Relaxed structures: La2Bi

Biaxial strain was applied to La2Bi in the (001) plane. Positive strain is tensile. The atoms and the rest of the lattice relaxed, so that the only stress is the imposed one.

La2Bi (I4/mmm), +0.75% biaxial strain in the (001) plane, relaxed in PBEsol (Quantum ESPRESSO):
{"group": "I4/mmm", "cell": {"a": 4.659, "c": 18.243}, "sites": [["Bi", "4e", 0, 0, 0.1383], ["La", "4c", 0, 0.5, 0], ["La", "4e", 0, 0, 0.3215]]}

La2Bi (I4/mmm), +1.5% biaxial strain in the (001) plane, relaxed in PBEsol (Quantum ESPRESSO):
{"group": "I4/mmm", "cell": {"a": 4.694, "c": 18.155}, "sites": [["Bi", "4e", 0, 0, 0.1384], ["La", "4c", 0, 0.5, 0], ["La", "4e", 0, 0, 0.3222]]}

La2Bi (I4/mmm), +2.25% biaxial strain in the (001) plane, relaxed in PBEsol (Quantum ESPRESSO):
{"group": "I4/mmm", "cell": {"a": 4.728, "c": 18.065}, "sites": [["Bi", "4e", 0, 0, 0.1385], ["La", "4c", 0, 0.5, 0], ["La", "4e", 0, 0, 0.3229]]}

La2Bi (I4/mmm), +2.25% biaxial strain in the (001) plane, other dimensions held, relaxed in PBEsol (Quantum ESPRESSO):
{"group": "I4/mmm", "cell": {"a": 4.728, "c": 18.331}, "sites": [["Bi", "4e", 0, 0, 0.1383], ["La", "4c", 0, 0.5, 0], ["La", "4e", 0, 0, 0.3222]]}
